Relaxed structures: W4C3

In W4C3, every W atom was replaced by Ti, Nb or Mo. Each began in the structure of W4C3, and the atoms and the lattice relaxed within its symmetry.

W4C3 (I4/mmm), relaxed in r2SCAN+D3(BJ):
{"group": "I4/mmm", "cell": {"a": 4.305, "c": 8.447}, "sites": [["C", "2b", 0, 0, 0.5], ["C", "4d", 0, 0.5, 0.25], ["W", "4c", 0, 0.5, 0], ["W", "4e", 0, 0, 0.2438]]}

Ti4C3 (I4/mmm), relaxed in r2SCAN:
{"group": "I4/mmm", "cell": {"a": 4.305, "c": 8.679}, "sites": [["C", "2b", 0, 0, 0.5], ["C", "4d", 0, 0.5, 0.25], ["Ti", "4c", 0, 0.5, 0], ["Ti", "4e", 0, 0, 0.2633]]}

Ti4C3 (I4/mmm), relaxed in PBEsol:
{"group": "I4/mmm", "cell": {"a": 4.27, "c": 8.617}, "sites": [["C", "2b", 0, 0, 0.5], ["C", "4d", 0, 0.5, 0.25], ["Ti", "4c", 0, 0.5, 0], ["Ti", "4e", 0, 0, 0.2625]]}

Ti4C3 (I4/mmm), relaxed in r2SCAN+D3(BJ):
{"group": "I4/mmm", "cell": {"a": 4.285, "c": 8.638}, "sites": [["C", "2b", 0, 0, 0.5], ["C", "4d", 0, 0.5, 0.25], ["Ti", "4c", 0, 0.5, 0], ["Ti", "4e", 0, 0, 0.2628]]}

Nb4C3 (I4/mmm), relaxed in r2SCAN:
{"group": "I4/mmm", "cell": {"a": 4.455, "c": 8.925}, "sites": [["C", "2b", 0, 0, 0.5], ["C", "4d", 0, 0.5, 0.25], ["Nb", "4c", 0, 0.5, 0], ["Nb", "4e", 0, 0, 0.2647]]}

Nb4C3 (I4/mmm), relaxed in PBEsol:
{"group": "I4/mmm", "cell": {"a": 4.421, "c": 8.867}, "sites": [["C", "2b", 0, 0, 0.5], ["C", "4d", 0, 0.5, 0.25], ["Nb", "4c", 0, 0.5, 0], ["Nb", "4e", 0, 0, 0.2639]]}

Nb4C3 (I4/mmm), relaxed in r2SCAN+D3(BJ):
{"group": "I4/mmm", "cell": {"a": 4.438, "c": 8.887}, "sites": [["C", "2b", 0, 0, 0.5], ["C", "4d", 0, 0.5, 0.25], ["Nb", "4c", 0, 0.5, 0], ["Nb", "4e", 0, 0, 0.2641]]}

Mo4C3 (I4/mmm), unstable to distortion according to a learned potential, relaxed in r2SCAN:
{"group": "I4/mmm", "cell": {"a": 4.317, "c": 8.518}, "sites": [["C", "2b", 0, 0, 0.5], ["C", "4d", 0, 0.5, 0.25], ["Mo", "4c", 0, 0.5, 0], ["Mo", "4e", 0, 0, 0.257]]}

Mo4C3 (I4/mmm), unstable to distortion according to a learned potential, relaxed in PBEsol:
{"group": "I4/mmm", "cell": {"a": 4.289, "c": 8.473}, "sites": [["C", "2b", 0, 0, 0.5], ["C", "4d", 0, 0.5, 0.25], ["Mo", "4c", 0, 0.5, 0], ["Mo", "4e", 0, 0, 0.2567]]}

Mo4C3 (I4/mmm), unstable to distortion according to a learned potential, relaxed in r2SCAN+D3(BJ):
{"group": "I4/mmm", "cell": {"a": 4.302, "c": 8.487}, "sites": [["C", "2b", 0, 0, 0.5], ["C", "4d", 0, 0.5, 0.25], ["Mo", "4c", 0, 0.5, 0], ["Mo", "4e", 0, 0, 0.2563]]}

Nb4C3 (I4/mmm), held on the lattice of W4C3, relaxed in r2SCAN:
{"group": "I4/mmm", "cell": {"a": 4.319, "c": 8.471}, "sites": [["C", "2b", 0, 0, 0.5], ["C", "4d", 0, 0.5, 0.25], ["Nb", "4c", 0, 0.5, 0], ["Nb", "4e", 0, 0, 0.2571]]}

Nb4C3 (I4/mmm), held on the lattice of W4C3, relaxed in PBEsol:
{"group": "I4/mmm", "cell": {"a": 4.301, "c": 8.449}, "sites": [["C", "2b", 0, 0, 0.5], ["C", "4d", 0, 0.5, 0.25], ["Nb", "4c", 0, 0.5, 0], ["Nb", "4e", 0, 0, 0.257]]}

Nb4C3 (I4/mmm), held on the lattice of W4C3, relaxed in r2SCAN+D3(BJ):
{"group": "I4/mmm", "cell": {"a": 4.305, "c": 8.448}, "sites": [["C", "2b", 0, 0, 0.5], ["C", "4d", 0, 0.5, 0.25], ["Nb", "4c", 0, 0.5, 0], ["Nb", "4e", 0, 0, 0.2568]]}
